Relaxed structures: In5GaAs6

In In5GaAs6, one Ga atom in 4 was replaced by Zn or Sn. All runs used one cell of 48 atoms, in which the atoms and the lattice relaxed.

In5GaAs6 (P-4m2), relaxed in r2SCAN (VASP):
{"group": "P-4m2", "cell": {"a": 4.288, "c": 17.966}, "sites": [["As", "2g", 0, 0.5, 0.256], ["As", "2g", 0, 0.5, 0.573], ["As", "2g", 0, 0.5, 0.9147], ["Ga", "1c", 0.5, 0.5, 0.5], ["In", "1a", 0, 0, 0], ["In", "2e", 0, 0, 0.3412], ["In", "2f", 0.5, 0.5, 0.1706]]}

In5GaAs6 (P-4m2), relaxed in PBEsol (VASP):
{"group": "P-4m2", "cell": {"a": 4.291, "c": 17.837}, "sites": [["As", "2g", 0, 0.5, 0.256], ["As", "2g", 0, 0.5, 0.573], ["As", "2g", 0, 0.5, 0.9147], ["Ga", "1c", 0.5, 0.5, 0.5], ["In", "1a", 0, 0, 0], ["In", "2e", 0, 0, 0.3412], ["In", "2f", 0.5, 0.5, 0.1707]]}

Zn substituting for Ga in In5GaAs6 (P-4m2), 1 in 4, relaxed in r2SCAN (VASP):
{"group": "I-4m2", "cell": {"a": 8.572, "c": 35.906}, "sites": [["As", "8i", 0, 0.249, 0.5427], ["As", "8i", 0, 0.2493, 0.7136], ["As", "8i", 0, 0.2502, 0.3714], ["As", "8i", 0, 0.2504, 0.0427], ["As", "8i", 0, 0.2504, 0.2141], ["As", "8i", 0, 0.2511, 0.8723], ["Ga", "2d", 0, 0.5, 0.75], ["Ga", "4e", 0, 0, 0.2485], ["In", "4e", 0, 0, 0.0855], ["In", "4e", 0, 0, 0.414], ["In", "4f", 0, 0.5, 0.0858], ["In", "4f", 0, 0.5, 0.585], ["In", "8g", 0.2499, 0.2499, 0.5], ["In", "16j", 0.2475, 0.2482, 0.1712], ["Zn", "2c", 0, 0.5, 0.25]]}

Zn substituting for Ga in In5GaAs6 (P-4m2), 1 in 4, relaxed in PBEsol (VASP):
{"group": "I-4m2", "cell": {"a": 8.566, "c": 35.738}, "sites": [["As", "8i", 0, 0.249, 0.5428], ["As", "8i", 0, 0.2493, 0.7136], ["As", "8i", 0, 0.2503, 0.3713], ["As", "8i", 0, 0.2505, 0.0427], ["As", "8i", 0, 0.2509, 0.8722], ["As", "8i", 0, 0.2512, 0.2144], ["Ga", "2d", 0, 0.5, 0.75], ["Ga", "4e", 0, 0, 0.2487], ["In", "4e", 0, 0, 0.0854], ["In", "4e", 0, 0, 0.4141], ["In", "4f", 0, 0.5, 0.0857], ["In", "4f", 0, 0.5, 0.585], ["In", "8g", 0.2499, 0.2499, 0.5], ["In", "16j", 0.2473, 0.2482, 0.1711], ["Zn", "2c", 0, 0.5, 0.25]]}

Sn substituting for Ga in In5GaAs6 (P-4m2), 1 in 4, relaxed in r2SCAN (VASP):
{"group": "I-4m2", "cell": {"a": 8.637, "c": 35.982}, "sites": [["As", "8i", 0, 0.236, 0.2108], ["As", "8i", 0, 0.2493, 0.5423], ["As", "8i", 0, 0.25, 0.0425], ["As", "8i", 0, 0.2502, 0.3724], ["As", "8i", 0, 0.2503, 0.7134], ["As", "8i", 0, 0.2517, 0.873], ["Ga", "2d", 0, 0.5, 0.75], ["Ga", "4e", 0, 0, 0.2507], ["In", "4e", 0, 0, 0.0849], ["In", "4e", 0, 0, 0.4151], ["In", "4f", 0, 0.5, 0.0849], ["In", "4f", 0, 0.5, 0.5841], ["In", "8g", 0.25, 0.25, 0.5], ["In", "16j", 0.2454, 0.2512, 0.6694], ["Sn", "2c", 0, 0.5, 0.25]]}

Sn substituting for Ga in In5GaAs6 (P-4m2), 1 in 4, relaxed in PBEsol (VASP):
{"group": "I-4m2", "cell": {"a": 8.63, "c": 35.724}, "sites": [["As", "8i", 0, 0.2359, 0.2107], ["As", "8i", 0, 0.2493, 0.5423], ["As", "8i", 0, 0.2498, 0.0425], ["As", "8i", 0, 0.2502, 0.7135], ["As", "8i", 0, 0.2503, 0.3724], ["As", "8i", 0, 0.2517, 0.8729], ["Ga", "2d", 0, 0.5, 0.75], ["Ga", "4e", 0, 0, 0.2508], ["In", "4e", 0, 0, 0.085], ["In", "4e", 0, 0, 0.4151], ["In", "4f", 0, 0.5, 0.0848], ["In", "4f", 0, 0.5, 0.5841], ["In", "8g", 0.25, 0.25, 0], ["In", "16j", 0.2453, 0.2509, 0.6694], ["Sn", "2c", 0, 0.5, 0.25]]}
